Crystal record: Cu4Hg2Si2S4Te3Se (P1)

Cu4Hg2Si2S4Te3Se was modelled from Cu2HgSiS2Se2 (C2) by replacing 75% of the Se by Te in an ordered pattern.

HSE06: hybrid DFT (VASP), gave the structure
r2SCAN: meta-GGA DFT (VASP), relaxed for itself

Computing times, on virtual CPUs of a shared Intel Xeon server
Method | k-points | One run
HSE06 (VASP) | 2×2×2 | 6.4 min on 16 CPUs
r2SCAN (VASP) | 4×4×4 | 4.8 min on 16 CPUs
One run is the wall time to compute the 16-atom cell from scratch, at fixed geometry with those k-points, plus any analysis of its bands, orbitals and charges, which differs between methods. Semilocal runs correct the energies, forces and stresses of HSE06 (VASP) for a coarse k-mesh, and a single run's time leaves them out.

Spin-orbit coupling is left out of the properties listed below, though the crystal holds Hg and Te. The formation energy's elemental references include the S8 molecule. The HSE06 k-mesh is coarse, which can put its gap about 0.1 eV off.

The crystal is triclinic (P1). Its primitive cell in POSCAR format:
Cu4Hg2Si2S4Te3Se
1.0
6.1588 -2.8952 0.0807
3.5487 2.8597 5.2025
-2.5894 -5.7823 5.1631
Si S Cu Te Se Hg
2 4 4 3 1 2
Direct
0.733 0.2551 0.2328
0.2305 0.7664 0.7303
0.8689 0.3736 0.0287
0.3705 0.8704 0.5215
0.4025 0.3475 0.2485
0.9002 0.8537 0.7464
0.2261 0.2698 0.0334
0.7333 0.781 0.5176
0.785 0.7268 0.9883
0.2813 0.2155 0.4786
0.3883 0.8879 0.9686
0.8887 0.3921 0.4634
0.3273 0.3876 0.7496
0.8275 0.9049 0.2467
0.7547 0.2558 0.7535
0.2426 0.7516 0.2524

Property | Method and value
Band gap (eV) | HSE06 gives 1.07, r2SCAN gives 0.33
Formation energy (eV/atom) | HSE06 gives −0.370, r2SCAN gives −0.321
Volume per atom (Å³) | HSE06 gives 22.95, r2SCAN gives 22.72

In HSE06 the gap is direct in this ordered cell; the valence edge is mainly Te p and Cu d.

At 0 K, the machine-learned potential PET-OMat-S finds no imaginary vibration in a supercell of 64 atoms. Its HSE06 energy of mixing from Cu2HgSiS2Se2 and Cu2HgSiS2Te2 in the C2 structure is +6 meV/atom.